Relaxed structures: Be3Ti

The amount of V in Be3Ti was varied, by putting it in place of one Ti atom (20-fold site) in cells of 36 and 24 atoms. In each cell the atoms and the lattice relaxed.

Be3Ti (R-3m), spin-polarized, relaxed in PBEsol:
{"group": "R-3m", "cell": {"a": 4.444, "c": 21.101}, "sites": [["Be", "3b", 0, 0, 0.5], ["Be", "6c", 0, 0, 0.3341], ["Be", "18h", 0.0026, 0.5013, 0.9188], ["Ti", "3a", 0, 0, 0], ["Ti", "6c", 0, 0, 0.1426]]}

V substituting for Ti (20-fold site) in Be3Ti (R-3m), 11.1% V, spin-polarized, relaxed in PBEsol:
{"group": "C2/m", "cell": {"a": 7.675, "b": 13.292, "c": 7.453, "beta": 110.08}, "sites": [["Be", "2d", 0, 0.5, 0.5], ["Be", "4h", 0, 0.1665, 0.5], ["Be", "4i", 0.0809, 0.5, 0.2397], ["Be", "4i", 0.1762, 0.5, 0.9979], ["Be", "8j", 0.0827, 0.166, 0.244], ["Be", "8j", 0.1611, 0.1618, 0.998], ["Be", "8j", 0.1686, 0.0823, 0.7561], ["Be", "8j", 0.1702, 0.4162, 0.7559], ["Be", "8j", 0.1706, 0.2504, 0.7599], ["Ti", "4g", 0, 0.3335, 0], ["Ti", "4i", 0.1416, 0, 0.4251], ["Ti", "8j", 0.142, 0.3334, 0.4261], ["V", "2a", 0, 0, 0]]}
